Magnetic moments of NdCr4C4 (P42/nmc)

The starting structure is that of NdRh4B4 (P42/nmc), with Rh replaced by Cr, and B replaced by C.

Method
VASP relaxed the atoms and the lattice in PBE, with PBE PAW potentials (C, Cr_pv, Nd_3), a 520 eV cutoff, Gaussian smearing of 0.1 eV and 5×5×4 k-points along the computed cell's own vectors. The spins are collinear and spin–orbit coupling is left out, so no moment has an orbital part. An atom's moment is the part within a sphere round it, so the atoms' moments needn't add up to the cell's. In a test, such moments on V to Ni lay typically 0.2 to 0.4 μB from measured ordered moments. In a test, a search of spin orders like the one below ended with antiparallel spins for three in four known antiferromagnets, and with parallel ones for seven in eight ferromagnets.

Computing times, on virtual CPUs of a shared Intel Xeon server
Method | k-points | Work | Runs | Total CPU time
PBE (VASP) | 5×5×4 | 1 cell of 18 atoms, relaxed | 8 | 1.7 h
A total includes any relaxation, mostly from another method's geometry, and further runs for band edges, spin states, other properties or references, whose cells and meshes can differ.

The 4f electrons of Nd are frozen in the core, as in Nd³⁺, so no computed moment includes theirs. By Hund's rules the free ion has 3.27 μB, from spin and orbit together, and a crystal's field can lower that. The PBE formation energy is against the pure elements, each relaxed by the same method, and has no fitted corrections. In a test on known compounds, such values lay typically 0.05 eV per atom from measured enthalpies, and over 0.18 in one case of ten.

Results
Property | Method and value
Net spin moment of the 18-atom cell, without the 4f electrons of Nd | PBE gives 0.00 μB
Formation energy | PBE gives 0.196 eV/atom
Volume | PBE gives 10.08 Å³ per atom

In PBE the state given has antiparallel spins that cancel, and no gap or one of under 0.1 eV. Its spins started with sizes of 3 μB on Cr. The crystal was first relaxed from a start with parallel spins, and two other patterns of signs were then tried at that geometry. The lower lay 5 meV per atom of Cr below the first state, so it was relaxed in its turn and is the one given. The first had no atom with a moment of 0.1 μB or more, with a net moment of 0.01 μB for this cell. So small a difference leaves the true order open. The relaxation kept the symmetry of the atoms and their starting spins. Any distortions of under 0.02 Å were then averaged out.

As the formation energy is positive, the crystal is unstable against its elements in this method.

Structure
The crystal is tetragonal (P42/nmc). Its 18-atom cell in fractional coordinates:
a, b, c = 4.963, 4.963, 7.37 Å; α, β, γ = 90°, 90°, 90°
C 0.5 0.8478 0.8583
C 0.5 0.1522 0.8583
C 0.8478 0.5 0.1417
C 0.1522 0.5 0.1417
C 0.3478 0 0.3583
C 0.6522 0 0.3583
C 0 0.3478 0.6417
C 0 0.6522 0.6417
Cr 0.2597 0.5 0.8567
Cr 0.7403 0.5 0.8567
Cr 0.5 0.7403 0.1433
Cr 0.5 0.2597 0.1433
Cr 0 0.7597 0.3567
Cr 0 0.2403 0.3567
Cr 0.2403 0 0.6433
Cr 0.7597 0 0.6433
Nd 0 0 0
Nd 0.5 0.5 0.5

Spin moments in μB, without the 4f electrons of Nd, in the same order of atoms:
PBE: −0.02 0.02 0.02 −0.02 0.02 −0.02 −0.02 0.02 0.89 −0.89 0.89 −0.89 −0.89 0.89 −0.89 0.89 0.00 0.00